Relaxed structures: Sc4AgCu2Ga

In Sc4AgCu2Ga, one Ag atom in 4 was replaced by Li or Pd. All runs used one cell of 32 atoms, in which the atoms and the lattice relaxed.

Sc4AgCu2Ga (R-3m), relaxed in HSE12s:
{"group": "R-3m", "cell": {"a": 4.724, "c": 23.228}, "sites": [["Ag", "3a", 0, 0, 0], ["Cu", "6c", 0, 0, 0.2509], ["Ga", "3b", 0, 0, 0.5], ["Sc", "6c", 0, 0, 0.1263], ["Sc", "6c", 0, 0, 0.3762]]}

Sc4AgCu2Ga (R-3m), relaxed in HSE06:
{"group": "R-3m", "cell": {"a": 4.71, "c": 23.151}, "sites": [["Ag", "3a", 0, 0, 0], ["Cu", "6c", 0, 0, 0.2505], ["Ga", "3b", 0, 0, 0.5], ["Sc", "6c", 0, 0, 0.1263], ["Sc", "6c", 0, 0, 0.3762]]}

Li substituting for Ag in Sc4AgCu2Ga (R-3m), 1 in 4, relaxed in r2SCAN:
{"group": "R-3m", "cell": {"a": 9.355, "c": 23.01}, "sites": [["Ag", "9e", 0, 0.5, 0], ["Cu", "6c", 0, 0, 0.2503], ["Cu", "18h", 0.0064, 0.5032, 0.7485], ["Ga", "3b", 0, 0, 0.5], ["Ga", "9d", 0, 0.5, 0.5], ["Li", "3a", 0, 0, 0], ["Sc", "6c", 0, 0, 0.1258], ["Sc", "6c", 0, 0, 0.3767], ["Sc", "18h", 0.0003, 0.5001, 0.6238], ["Sc", "18h", 0.0003, 0.5002, 0.1265]]}

Li substituting for Ag in Sc4AgCu2Ga (R-3m), 1 in 4, relaxed in PBEsol:
{"group": "R-3m", "cell": {"a": 9.272, "c": 22.806}, "sites": [["Ag", "9e", 0, 0.5, 0], ["Cu", "6c", 0, 0, 0.2494], ["Cu", "18h", 0.0059, 0.5029, 0.7494], ["Ga", "3b", 0, 0, 0.5], ["Ga", "9d", 0, 0.5, 0.5], ["Li", "3a", 0, 0, 0], ["Sc", "6c", 0, 0, 0.1257], ["Sc", "6c", 0, 0, 0.3766], ["Sc", "18h", 0.0002, 0.5001, 0.6239], ["Sc", "18h", 0.0003, 0.5001, 0.1264]]}

Li substituting for Ag in Sc4AgCu2Ga (R-3m), 1 in 4, relaxed in HSE12s:
{"group": "R-3m", "cell": {"a": 9.442, "c": 23.232}, "sites": [["Ag", "9e", 0, 0.5, 0], ["Cu", "6c", 0, 0, 0.2515], ["Cu", "18h", 0.0047, 0.5024, 0.7481], ["Ga", "3b", 0, 0, 0.5], ["Ga", "9d", 0, 0.5, 0.5], ["Li", "3a", 0, 0, 0], ["Sc", "6c", 0, 0, 0.1259], ["Sc", "6c", 0, 0, 0.3767], ["Sc", "18h", 0.0004, 0.5002, 0.6239], ["Sc", "18h", 0.0006, 0.5003, 0.1264]]}

Li substituting for Ag in Sc4AgCu2Ga (R-3m), 1 in 4, relaxed in HSE06:
{"group": "R-3m", "cell": {"a": 9.413, "c": 23.153}, "sites": [["Ag", "9e", 0, 0.5, 0], ["Cu", "6c", 0, 0, 0.2512], ["Cu", "18h", 0.0049, 0.5025, 0.7483], ["Ga", "3b", 0, 0, 0.5], ["Ga", "9d", 0, 0.5, 0.5], ["Li", "3a", 0, 0, 0], ["Sc", "6c", 0, 0, 0.1257], ["Sc", "6c", 0, 0, 0.3766], ["Sc", "18h", 0.0006, 0.5003, 0.6239], ["Sc", "18h", 0.0006, 0.5003, 0.1264]]}

Pd substituting for Ag in Sc4AgCu2Ga (R-3m), 1 in 4, relaxed in r2SCAN:
{"group": "R-3m", "cell": {"a": 9.336, "c": 22.96}, "sites": [["Ag", "9e", 0, 0.5, 0], ["Cu", "6c", 0, 0, 0.2497], ["Cu", "18h", 0.003, 0.5015, 0.2489], ["Ga", "3b", 0, 0, 0.5], ["Ga", "9d", 0, 0.5, 0.5], ["Pd", "3a", 0, 0, 0], ["Sc", "6c", 0, 0, 0.1243], ["Sc", "6c", 0, 0, 0.3757], ["Sc", "18h", 0.0013, 0.5007, 0.874], ["Sc", "18h", 0.0066, 0.5033, 0.6245]]}

Pd substituting for Ag in Sc4AgCu2Ga (R-3m), 1 in 4, relaxed in PBEsol:
{"group": "R-3m", "cell": {"a": 9.255, "c": 22.761}, "sites": [["Ag", "9e", 0, 0.5, 0], ["Cu", "6c", 0, 0, 0.249], ["Cu", "18h", 0.0032, 0.5016, 0.2481], ["Ga", "3b", 0, 0, 0.5], ["Ga", "9d", 0, 0.5, 0.5], ["Pd", "3a", 0, 0, 0], ["Sc", "6c", 0, 0, 0.1243], ["Sc", "6c", 0, 0, 0.3757], ["Sc", "18h", 0.0014, 0.5007, 0.8741], ["Sc", "18h", 0.0065, 0.5032, 0.6245]]}

Pd substituting for Ag in Sc4AgCu2Ga (R-3m), 1 in 4, relaxed in HSE12s:
{"group": "R-3m", "cell": {"a": 9.42, "c": 23.173}, "sites": [["Ag", "9e", 0, 0.5, 0], ["Cu", "6c", 0, 0, 0.2506], ["Cu", "18h", 0.0029, 0.5015, 0.2499], ["Ga", "3b", 0, 0, 0.5], ["Ga", "9d", 0, 0.5, 0.5], ["Pd", "3a", 0, 0, 0], ["Sc", "6c", 0, 0, 0.1241], ["Sc", "6c", 0, 0, 0.3757], ["Sc", "18h", 0.0013, 0.5006, 0.874], ["Sc", "18h", 0.0074, 0.5037, 0.6246]]}

Pd substituting for Ag in Sc4AgCu2Ga (R-3m), 1 in 4, relaxed in HSE06:
{"group": "R-3m", "cell": {"a": 9.394, "c": 23.103}, "sites": [["Ag", "9e", 0, 0.5, 0], ["Cu", "6c", 0, 0, 0.2504], ["Cu", "18h", 0.0028, 0.5014, 0.2495], ["Ga", "3b", 0, 0, 0.5], ["Ga", "9d", 0, 0.5, 0.5], ["Pd", "3a", 0, 0, 0], ["Sc", "6c", 0, 0, 0.1241], ["Sc", "6c", 0, 0, 0.3758], ["Sc", "18h", 0.0012, 0.5006, 0.8739], ["Sc", "18h", 0.0071, 0.5036, 0.6246]]}
